Relaxed structures: Mn3Co2Ni7

In Mn3Co2Ni7, a fraction x of the Mn atoms was replaced by Fe. Every composition used one cell of 12 atoms with 3 of these sites, and the atoms and the lattice relaxed.

Mn2FeCo2Ni7 (Pm), spin-polarized, relaxed in PBEsol:
{"group": "Pm", "cell": {"a": 4.953, "b": 3.47, "c": 7.79, "beta": 107.38}, "sites": [["Co", "1b", 0.1641, 0.5, 0.3342], ["Co", "1b", 0.8345, 0.5, 0.6684], ["Fe", "1a", 0.6701, 0, 0.8308], ["Mn", "1a", 0.0009, 0, 0.4979], ["Mn", "1a", 0.3304, 0, 0.1697], ["Ni", "1a", 0.1685, 0, 0.8327], ["Ni", "1a", 0.502, 0, 0.5023], ["Ni", "1a", 0.83, 0, 0.1645], ["Ni", "1b", 0.3356, 0.5, 0.6675], ["Ni", "1b", 0.5002, 0.5, 0.999], ["Ni", "1b", 0.6658, 0.5, 0.334], ["Ni", "1b", 0.998, 0.5, 0.999]]}

MnFe2Co2Ni7 (P2/m), spin-polarized, relaxed in PBEsol:
{"group": "P2/m", "cell": {"a": 4.949, "b": 3.47, "c": 7.783, "beta": 107.36}, "sites": [["Co", "2n", 0.1668, 0.5, 0.3309], ["Fe", "2m", 0.3307, 0, 0.17], ["Mn", "1c", 0, 0, 0.5], ["Ni", "1b", 0, 0.5, 0], ["Ni", "1e", 0.5, 0.5, 0], ["Ni", "1g", 0.5, 0, 0.5], ["Ni", "2m", 0.1696, 0, 0.8354], ["Ni", "2n", 0.3352, 0.5, 0.6675]]}

Fe3Co2Ni7 (P2/m), spin-polarized, relaxed in PBEsol:
{"group": "P2/m", "cell": {"a": 4.947, "b": 3.462, "c": 7.769, "beta": 107.38}, "sites": [["Co", "2n", 0.1644, 0.5, 0.333], ["Fe", "1c", 0, 0, 0.5], ["Fe", "2m", 0.3306, 0, 0.1687], ["Ni", "1b", 0, 0.5, 0], ["Ni", "1e", 0.5, 0.5, 0], ["Ni", "1g", 0.5, 0, 0.5], ["Ni", "2m", 0.1687, 0, 0.8334], ["Ni", "2n", 0.3346, 0.5, 0.6662]]}
